Relaxed structures: Sc3Ir2Cu

In Sc3Ir2Cu, every Cu atom was replaced by Ni or Ag. Each began in the structure of Sc3Ir2Cu, and the atoms and the lattice relaxed within its symmetry.

Sc3Ir2Cu (Cmmm), relaxed in r2SCAN+rVV10:
{"group": "Cmmm", "cell": {"a": 4.579, "b": 13.76, "c": 3.148}, "sites": [["Cu", "2c", 0, 0.5, 0.5], ["Ir", "4j", 0, 0.1658, 0.5], ["Sc", "2a", 0, 0, 0], ["Sc", "4i", 0, 0.3321, 0]]}

Sc3Ir2Ni (Cmmm), relaxed in PBEsol:
{"group": "Cmmm", "cell": {"a": 4.524, "b": 13.56, "c": 3.123}, "sites": [["Ir", "4j", 0, 0.1663, 0.5], ["Ni", "2c", 0, 0.5, 0.5], ["Sc", "2a", 0, 0, 0], ["Sc", "4i", 0, 0.3351, 0]]}

Sc3Ir2Ni (Cmmm), relaxed in r2SCAN+rVV10:
{"group": "Cmmm", "cell": {"a": 4.537, "b": 13.603, "c": 3.142}, "sites": [["Ir", "4j", 0, 0.166, 0.5], ["Ni", "2c", 0, 0.5, 0.5], ["Sc", "2a", 0, 0, 0], ["Sc", "4i", 0, 0.335, 0]]}

Sc3Ir2Ag (Cmmm), relaxed in PBEsol:
{"group": "Cmmm", "cell": {"a": 4.682, "b": 13.96, "c": 3.142}, "sites": [["Ag", "2c", 0, 0.5, 0.5], ["Ir", "4j", 0, 0.1644, 0.5], ["Sc", "2a", 0, 0, 0], ["Sc", "4i", 0, 0.3256, 0]]}

Sc3Ir2Ag (Cmmm), relaxed in r2SCAN+rVV10:
{"group": "Cmmm", "cell": {"a": 4.696, "b": 14.01, "c": 3.161}, "sites": [["Ag", "2c", 0, 0.5, 0.5], ["Ir", "4j", 0, 0.1643, 0.5], ["Sc", "2a", 0, 0, 0], ["Sc", "4i", 0, 0.3257, 0]]}

Sc3Ir2Ag (Cmmm), held on the lattice of Sc3Ir2Cu, relaxed in r2SCAN:
{"group": "Cmmm", "cell": {"a": 4.595, "b": 13.808, "c": 3.158}, "sites": [["Ag", "2c", 0, 0.5, 0.5], ["Ir", "4j", 0, 0.1646, 0.5], ["Sc", "2a", 0, 0, 0], ["Sc", "4i", 0, 0.3268, 0]]}

Sc3Ir2Ag (Cmmm), held on the lattice of Sc3Ir2Cu, relaxed in PBEsol:
{"group": "Cmmm", "cell": {"a": 4.566, "b": 13.717, "c": 3.128}, "sites": [["Ag", "2c", 0, 0.5, 0.5], ["Ir", "4j", 0, 0.1647, 0.5], ["Sc", "2a", 0, 0, 0], ["Sc", "4i", 0, 0.3269, 0]]}

Sc3Ir2Ag (Cmmm), held on the lattice of Sc3Ir2Cu, relaxed in r2SCAN+rVV10:
{"group": "Cmmm", "cell": {"a": 4.578, "b": 13.759, "c": 3.148}, "sites": [["Ag", "2c", 0, 0.5, 0.5], ["Ir", "4j", 0, 0.1647, 0.5], ["Sc", "2a", 0, 0, 0], ["Sc", "4i", 0, 0.3271, 0]]}
